Relaxed structures: WMoGeSi3

In WMoGeSi3, one W atom in 8 (next to 2 Ge and 8 Si) was replaced by Fe, Nb or Ta. All runs used one cell of 48 atoms, in which the atoms and the lattice relaxed.

WMoGeSi3 (P4/mmm), relaxed in PBEsol:
{"group": "P4/mmm", "cell": {"a": 3.222, "c": 15.827}, "sites": [["Ge", "2g", 0, 0, 0.3304], ["Mo", "2h", 0.5, 0.5, 0.2462], ["Si", "2g", 0, 0, 0.1648], ["Si", "2h", 0.5, 0.5, 0.0819], ["Si", "2h", 0.5, 0.5, 0.4188], ["W", "1a", 0, 0, 0], ["W", "1b", 0, 0, 0.5]]}

WMoGeSi3 (P4/mmm), relaxed in r2SCAN+rVV10:
{"group": "P4/mmm", "cell": {"a": 3.229, "c": 15.795}, "sites": [["Ge", "2h", 0.5, 0.5, 0.3303], ["Mo", "2g", 0, 0, 0.2463], ["Si", "2g", 0, 0, 0.0816], ["Si", "2g", 0, 0, 0.419], ["Si", "2h", 0.5, 0.5, 0.1648], ["W", "1c", 0.5, 0.5, 0], ["W", "1d", 0.5, 0.5, 0.5]]}

WMoGeSi3 (P4/mmm), relaxed in HSE06:
{"group": "P4/mmm", "cell": {"a": 3.225, "c": 15.789}, "sites": [["Ge", "2h", 0.5, 0.5, 0.3299], ["Mo", "2g", 0, 0, 0.2462], ["Si", "2g", 0, 0, 0.0815], ["Si", "2g", 0, 0, 0.419], ["Si", "2h", 0.5, 0.5, 0.1653], ["W", "1c", 0.5, 0.5, 0], ["W", "1d", 0.5, 0.5, 0.5]]}

WMoGeSi3 (P4/mmm), relaxed in HISS:
{"group": "P4/mmm", "cell": {"a": 3.212, "c": 15.705}, "sites": [["Ge", "2g", 0, 0, 0.33], ["Mo", "2h", 0.5, 0.5, 0.2464], ["Si", "2g", 0, 0, 0.1654], ["Si", "2h", 0.5, 0.5, 0.0815], ["Si", "2h", 0.5, 0.5, 0.4189], ["W", "1a", 0, 0, 0], ["W", "1b", 0, 0, 0.5]]}

Fe substituting for W (next to 2 Ge and 8 Si) in WMoGeSi3 (P4/mmm), 1 in 8, spin-polarized, relaxed in r2SCAN:
{"group": "I4/mmm", "cell": {"a": 6.461, "c": 31.6}, "sites": [["Fe", "2b", 0, 0, 0.5], ["Ge", "4e", 0, 0, 0.0843], ["Ge", "4e", 0, 0, 0.4154], ["Ge", "8g", 0, 0.5, 0.0845], ["Mo", "16m", 0.2496, 0.2496, 0.3733], ["Si", "4e", 0, 0, 0.1674], ["Si", "4e", 0, 0, 0.3326], ["Si", "8g", 0, 0.5, 0.1676], ["Si", "16m", 0.247, 0.247, 0.4601], ["Si", "16m", 0.2498, 0.2498, 0.2092], ["W", "2a", 0, 0, 0], ["W", "4c", 0, 0.5, 0], ["W", "4d", 0, 0.5, 0.25], ["W", "4e", 0, 0, 0.2502]]}

Fe substituting for W (next to 2 Ge and 8 Si) in WMoGeSi3 (P4/mmm), 1 in 8, spin-polarized, relaxed in PBEsol:
{"group": "I4/mmm", "cell": {"a": 6.433, "c": 31.594}, "sites": [["Fe", "2b", 0, 0, 0.5], ["Ge", "4e", 0, 0, 0.0841], ["Ge", "4e", 0, 0, 0.4158], ["Ge", "8g", 0, 0.5, 0.0844], ["Mo", "16m", 0.2494, 0.2494, 0.3735], ["Si", "4e", 0, 0, 0.1672], ["Si", "4e", 0, 0, 0.3326], ["Si", "8g", 0, 0.5, 0.1675], ["Si", "16m", 0.2467, 0.2467, 0.46], ["Si", "16m", 0.2499, 0.2499, 0.209], ["W", "2a", 0, 0, 0], ["W", "4c", 0, 0.5, 0], ["W", "4d", 0, 0.5, 0.25], ["W", "4e", 0, 0, 0.2502]]}

Fe substituting for W (next to 2 Ge and 8 Si) in WMoGeSi3 (P4/mmm), 1 in 8, spin-polarized, relaxed in r2SCAN+rVV10:
{"group": "I4/mmm", "cell": {"a": 6.447, "c": 31.552}, "sites": [["Fe", "2b", 0, 0, 0.5], ["Ge", "4e", 0, 0, 0.0842], ["Ge", "4e", 0, 0, 0.4155], ["Ge", "8g", 0, 0.5, 0.0845], ["Mo", "16m", 0.2496, 0.2496, 0.3734], ["Si", "4e", 0, 0, 0.1673], ["Si", "4e", 0, 0, 0.3326], ["Si", "8g", 0, 0.5, 0.1676], ["Si", "16m", 0.2469, 0.2469, 0.4601], ["Si", "16m", 0.2498, 0.2498, 0.2091], ["W", "2a", 0, 0, 0], ["W", "4c", 0, 0.5, 0], ["W", "4d", 0, 0.5, 0.25], ["W", "4e", 0, 0, 0.2502]]}

Nb substituting for W (next to 2 Ge and 8 Si) in WMoGeSi3 (P4/mmm), 1 in 8, relaxed in r2SCAN:
{"group": "I4/mmm", "cell": {"a": 6.474, "c": 31.745}, "sites": [["Ge", "4e", 0, 0, 0.085], ["Ge", "4e", 0, 0, 0.4152], ["Ge", "8g", 0, 0.5, 0.085], ["Mo", "16m", 0.2496, 0.2496, 0.1274], ["Nb", "2b", 0, 0, 0.5], ["Si", "4e", 0, 0, 0.1679], ["Si", "4e", 0, 0, 0.3324], ["Si", "8g", 0, 0.5, 0.1678], ["Si", "16m", 0.2486, 0.2486, 0.0407], ["Si", "16m", 0.25, 0.25, 0.2908], ["W", "2a", 0, 0, 0], ["W", "4c", 0, 0.5, 0], ["W", "4d", 0, 0.5, 0.25], ["W", "4e", 0, 0, 0.25]]}

Nb substituting for W (next to 2 Ge and 8 Si) in WMoGeSi3 (P4/mmm), 1 in 8, relaxed in PBEsol:
{"group": "I4/mmm", "cell": {"a": 6.449, "c": 31.751}, "sites": [["Ge", "4e", 0, 0, 0.0849], ["Ge", "4e", 0, 0, 0.4153], ["Ge", "8g", 0, 0.5, 0.0849], ["Mo", "16m", 0.2496, 0.2496, 0.1273], ["Nb", "2b", 0, 0, 0.5], ["Si", "4e", 0, 0, 0.1678], ["Si", "4e", 0, 0, 0.3325], ["Si", "8g", 0, 0.5, 0.1677], ["Si", "16m", 0.2489, 0.2489, 0.0408], ["Si", "16m", 0.25, 0.25, 0.2909], ["W", "2a", 0, 0, 0], ["W", "4c", 0, 0.5, 0], ["W", "4d", 0, 0.5, 0.25], ["W", "4e", 0, 0, 0.25]]}

Nb substituting for W (next to 2 Ge and 8 Si) in WMoGeSi3 (P4/mmm), 1 in 8, relaxed in r2SCAN+rVV10:
{"group": "I4/mmm", "cell": {"a": 6.461, "c": 31.698}, "sites": [["Ge", "4e", 0, 0, 0.0849], ["Ge", "4e", 0, 0, 0.4152], ["Ge", "8g", 0, 0.5, 0.085], ["Mo", "16m", 0.2496, 0.2496, 0.1273], ["Nb", "2b", 0, 0, 0.5], ["Si", "4e", 0, 0, 0.1679], ["Si", "4e", 0, 0, 0.3324], ["Si", "8g", 0, 0.5, 0.1678], ["Si", "16m", 0.2487, 0.2487, 0.0407], ["Si", "16m", 0.25, 0.25, 0.2908], ["W", "2a", 0, 0, 0], ["W", "4c", 0, 0.5, 0], ["W", "4d", 0, 0.5, 0.25], ["W", "4e", 0, 0, 0.25]]}

Ta substituting for W (next to 2 Ge and 8 Si) in WMoGeSi3 (P4/mmm), 1 in 8, relaxed in r2SCAN:
{"group": "I4/mmm", "cell": {"a": 6.475, "c": 31.734}, "sites": [["Ge", "4e", 0, 0, 0.0851], ["Ge", "4e", 0, 0, 0.4152], ["Ge", "8g", 0, 0.5, 0.085], ["Mo", "16m", 0.2495, 0.2495, 0.1273], ["Si", "4e", 0, 0, 0.1679], ["Si", "4e", 0, 0, 0.3324], ["Si", "8g", 0, 0.5, 0.1678], ["Si", "16m", 0.2486, 0.2486, 0.0407], ["Si", "16m", 0.25, 0.25, 0.2907], ["Ta", "2b", 0, 0, 0.5], ["W", "2a", 0, 0, 0], ["W", "4c", 0, 0.5, 0], ["W", "4d", 0, 0.5, 0.25], ["W", "4e", 0, 0, 0.25]]}

Ta substituting for W (next to 2 Ge and 8 Si) in WMoGeSi3 (P4/mmm), 1 in 8, relaxed in PBEsol:
{"group": "I4/mmm", "cell": {"a": 6.45, "c": 31.743}, "sites": [["Ge", "4e", 0, 0, 0.085], ["Ge", "4e", 0, 0, 0.4152], ["Ge", "8g", 0, 0.5, 0.085], ["Mo", "16m", 0.2496, 0.2496, 0.1273], ["Si", "4e", 0, 0, 0.1679], ["Si", "4e", 0, 0, 0.3324], ["Si", "8g", 0, 0.5, 0.1677], ["Si", "16m", 0.2487, 0.2487, 0.0408], ["Si", "16m", 0.25, 0.25, 0.2909], ["Ta", "2b", 0, 0, 0.5], ["W", "2a", 0, 0, 0], ["W", "4c", 0, 0.5, 0], ["W", "4d", 0, 0.5, 0.25], ["W", "4e", 0, 0, 0.25]]}

Ta substituting for W (next to 2 Ge and 8 Si) in WMoGeSi3 (P4/mmm), 1 in 8, relaxed in r2SCAN+rVV10:
{"group": "I4/mmm", "cell": {"a": 6.461, "c": 31.686}, "sites": [["Ge", "4e", 0, 0, 0.085], ["Ge", "4e", 0, 0, 0.4152], ["Ge", "8g", 0, 0.5, 0.085], ["Mo", "16m", 0.2496, 0.2496, 0.1273], ["Si", "4e", 0, 0, 0.1679], ["Si", "4e", 0, 0, 0.3324], ["Si", "8g", 0, 0.5, 0.1678], ["Si", "16m", 0.2486, 0.2486, 0.0407], ["Si", "16m", 0.25, 0.25, 0.2908], ["Ta", "2b", 0, 0, 0.5], ["W", "2a", 0, 0, 0], ["W", "4c", 0, 0.5, 0], ["W", "4d", 0, 0.5, 0.25], ["W", "4e", 0, 0, 0.25]]}

Ta substituting for W (next to 2 Ge and 8 Si) in WMoGeSi3 (P4/mmm), 1 in 8, relaxed in HSE06:
{"group": "I4/mmm", "cell": {"a": 6.455, "c": 31.681}, "sites": [["Ge", "4e", 0, 0, 0.0852], ["Ge", "4e", 0, 0, 0.415], ["Ge", "8g", 0, 0.5, 0.0852], ["Mo", "16m", 0.2495, 0.2495, 0.1273], ["Si", "4e", 0, 0, 0.1677], ["Si", "4e", 0, 0, 0.3326], ["Si", "8g", 0, 0.5, 0.1675], ["Si", "16m", 0.2486, 0.2486, 0.0408], ["Si", "16m", 0.25, 0.25, 0.2908], ["Ta", "2b", 0, 0, 0.5], ["W", "2a", 0, 0, 0], ["W", "4c", 0, 0.5, 0], ["W", "4d", 0, 0.5, 0.25], ["W", "4e", 0, 0, 0.25]]}

Ta substituting for W (next to 2 Ge and 8 Si) in WMoGeSi3 (P4/mmm), 1 in 8, relaxed in HISS:
{"group": "I4/mmm", "cell": {"a": 6.428, "c": 31.507}, "sites": [["Ge", "4e", 0, 0, 0.0852], ["Ge", "4e", 0, 0, 0.415], ["Ge", "8g", 0, 0.5, 0.0852], ["Mo", "16m", 0.2495, 0.2495, 0.1272], ["Si", "4e", 0, 0, 0.1676], ["Si", "4e", 0, 0, 0.3327], ["Si", "8g", 0, 0.5, 0.1675], ["Si", "16m", 0.2485, 0.2485, 0.0408], ["Si", "16m", 0.25, 0.25, 0.2908], ["Ta", "2b", 0, 0, 0.5], ["W", "2a", 0, 0, 0], ["W", "4c", 0, 0.5, 0], ["W", "4d", 0, 0.5, 0.25], ["W", "4e", 0, 0, 0.25]]}
